Relaxed structures: Ga3BP3Sb

In Ga3BP3Sb, every Ga atom was replaced by Al or In. Each began in the structure of Ga3BP3Sb, and the atoms and the lattice relaxed within its symmetry.

Ga3BP3Sb (P3m1), relaxed in r2SCAN (our DFT code):
{"group": "P3m1", "cell": {"a": 3.801, "c": 12.754}, "sites": [["B", "1b", "1/3", "2/3", 0.9849], ["Ga", "1b", "1/3", "2/3", 0.5069], ["Ga", "1c", "2/3", "1/3", 0.2603], ["Ga", "1c", "2/3", "1/3", 0.756], ["P", "1b", "1/3", "2/3", 0.6914], ["P", "1c", "2/3", "1/3", 0.4422], ["P", "1c", "2/3", "1/3", 0.9416], ["Sb", "1b", "1/3", "2/3", 0.1647]]}

Ga3BP3Sb (P3m1), relaxed in N12 (VASP):
{"group": "P3m1", "cell": {"a": 3.763, "c": 12.685}, "sites": [["B", "1b", "1/3", "2/3", 0.9835], ["Ga", "1b", "1/3", "2/3", 0.5075], ["Ga", "1c", "2/3", "1/3", 0.2608], ["Ga", "1c", "2/3", "1/3", 0.7568], ["P", "1b", "1/3", "2/3", 0.6917], ["P", "1c", "2/3", "1/3", 0.4425], ["P", "1c", "2/3", "1/3", 0.9423], ["Sb", "1b", "1/3", "2/3", 0.1629]]}

Ga3BP3Sb (P3m1), relaxed in HSE06 (our DFT code):
{"group": "P3m1", "cell": {"a": 3.805, "c": 12.755}, "sites": [["B", "1b", "1/3", "2/3", 0.9868], ["Ga", "1b", "1/3", "2/3", 0.5062], ["Ga", "1c", "2/3", "1/3", 0.259], ["Ga", "1c", "2/3", "1/3", 0.756], ["P", "1b", "1/3", "2/3", 0.6913], ["P", "1c", "2/3", "1/3", 0.4416], ["P", "1c", "2/3", "1/3", 0.9422], ["Sb", "1b", "1/3", "2/3", 0.1651]]}

Al3BP3Sb (P3m1), relaxed in r2SCAN (our DFT code):
{"group": "P3m1", "cell": {"a": 3.812, "c": 12.869}, "sites": [["Al", "1b", "1/3", "2/3", 0.5076], ["Al", "1c", "2/3", "1/3", 0.2607], ["Al", "1c", "2/3", "1/3", 0.7558], ["B", "1b", "1/3", "2/3", 0.9853], ["P", "1b", "1/3", "2/3", 0.6912], ["P", "1c", "2/3", "1/3", 0.443], ["P", "1c", "2/3", "1/3", 0.9411], ["Sb", "1b", "1/3", "2/3", 0.1633]]}

Al3BP3Sb (P3m1), relaxed in N12 (VASP):
{"group": "P3m1", "cell": {"a": 3.744, "c": 12.75}, "sites": [["Al", "1b", "1/3", "2/3", 0.5084], ["Al", "1c", "2/3", "1/3", 0.2628], ["Al", "1c", "2/3", "1/3", 0.7564], ["B", "1b", "1/3", "2/3", 0.9828], ["P", "1b", "1/3", "2/3", 0.6911], ["P", "1c", "2/3", "1/3", 0.4438], ["P", "1c", "2/3", "1/3", 0.941], ["Sb", "1b", "1/3", "2/3", 0.1617]]}

Al3BP3Sb (P3m1), relaxed in HSE06 (our DFT code):
{"group": "P3m1", "cell": {"a": 3.808, "c": 12.836}, "sites": [["Al", "1b", "1/3", "2/3", 0.507], ["Al", "1c", "2/3", "1/3", 0.2596], ["Al", "1c", "2/3", "1/3", 0.7559], ["B", "1b", "1/3", "2/3", 0.9864], ["P", "1b", "1/3", "2/3", 0.6912], ["P", "1c", "2/3", "1/3", 0.4425], ["P", "1c", "2/3", "1/3", 0.9417], ["Sb", "1b", "1/3", "2/3", 0.1636]]}

In3BP3Sb (P3m1), unstable to distortion according to a learned potential, relaxed in r2SCAN (our DFT code):
{"group": "P3m1", "cell": {"a": 4.051, "c": 13.683}, "sites": [["B", "1b", "1/3", "2/3", 0.9883], ["In", "1b", "1/3", "2/3", 0.5077], ["In", "1c", "2/3", "1/3", 0.2552], ["In", "1c", "2/3", "1/3", 0.7621], ["P", "1b", "1/3", "2/3", 0.6926], ["P", "1c", "2/3", "1/3", 0.4383], ["P", "1c", "2/3", "1/3", 0.9489], ["Sb", "1b", "1/3", "2/3", 0.155]]}

In3BP3Sb (P3m1), unstable to distortion according to a learned potential, relaxed in N12 (VASP):
{"group": "P3m1", "cell": {"a": 3.995, "c": 13.57}, "sites": [["B", "1b", "1/3", "2/3", 0.9857], ["In", "1b", "1/3", "2/3", 0.5089], ["In", "1c", "2/3", "1/3", 0.2562], ["In", "1c", "2/3", "1/3", 0.7628], ["P", "1b", "1/3", "2/3", 0.6931], ["P", "1c", "2/3", "1/3", 0.4389], ["P", "1c", "2/3", "1/3", 0.9493], ["Sb", "1b", "1/3", "2/3", 0.1531]]}

In3BP3Sb (P3m1), unstable to distortion according to a learned potential, relaxed in HSE06 (our DFT code):
{"group": "P3m1", "cell": {"a": 4.04, "c": 13.655}, "sites": [["B", "1b", "1/3", "2/3", 0.9872], ["In", "1b", "1/3", "2/3", 0.508], ["In", "1c", "2/3", "1/3", 0.255], ["In", "1c", "2/3", "1/3", 0.7627], ["P", "1b", "1/3", "2/3", 0.693], ["P", "1c", "2/3", "1/3", 0.4383], ["P", "1c", "2/3", "1/3", 0.9496], ["Sb", "1b", "1/3", "2/3", 0.1543]]}

In3BP3Sb (P3m1), held on the lattice of Ga3BP3Sb, relaxed in r2SCAN (our DFT code):
{"group": "P3m1", "cell": {"a": 3.8, "c": 12.756}, "sites": [["B", "1b", "1/3", "2/3", 0.9789], ["In", "1b", "1/3", "2/3", 0.5106], ["In", "1c", "2/3", "1/3", 0.2572], ["In", "1c", "2/3", "1/3", 0.766], ["P", "1b", "1/3", "2/3", 0.6948], ["P", "1c", "2/3", "1/3", 0.4395], ["P", "1c", "2/3", "1/3", 0.9526], ["Sb", "1b", "1/3", "2/3", 0.1486]]}

In3BP3Sb (P3m1), held on the lattice of Ga3BP3Sb, relaxed in PBEsol (our DFT code):
{"group": "P3m1", "cell": {"a": 3.773, "c": 12.742}, "sites": [["B", "1b", "1/3", "2/3", 0.9758], ["In", "1b", "1/3", "2/3", 0.5119], ["In", "1c", "2/3", "1/3", 0.2574], ["In", "1c", "2/3", "1/3", 0.768], ["P", "1b", "1/3", "2/3", 0.6956], ["P", "1c", "2/3", "1/3", 0.4393], ["P", "1c", "2/3", "1/3", 0.9543], ["Sb", "1b", "1/3", "2/3", 0.1458]]}

In3BP3Sb (P3m1), held on the lattice of Ga3BP3Sb, relaxed in N12 (VASP):
{"group": "P3m1", "cell": {"a": 3.763, "c": 12.685}, "sites": [["B", "1b", "1/3", "2/3", 0.9748], ["In", "1b", "1/3", "2/3", 0.5119], ["In", "1c", "2/3", "1/3", 0.2577], ["In", "1c", "2/3", "1/3", 0.7678], ["P", "1b", "1/3", "2/3", 0.6959], ["P", "1c", "2/3", "1/3", 0.4399], ["P", "1c", "2/3", "1/3", 0.9546], ["Sb", "1b", "1/3", "2/3", 0.1454]]}

In3BP3Sb (P3m1), held on the lattice of Ga3BP3Sb, relaxed in HSE06 (our DFT code):
{"group": "P3m1", "cell": {"a": 3.804, "c": 12.757}, "sites": [["B", "1b", "1/3", "2/3", 0.9806], ["In", "1b", "1/3", "2/3", 0.5098], ["In", "1c", "2/3", "1/3", 0.2566], ["In", "1c", "2/3", "1/3", 0.7653], ["P", "1b", "1/3", "2/3", 0.6945], ["P", "1c", "2/3", "1/3", 0.4392], ["P", "1c", "2/3", "1/3", 0.9523], ["Sb", "1b", "1/3", "2/3", 0.1497]]}
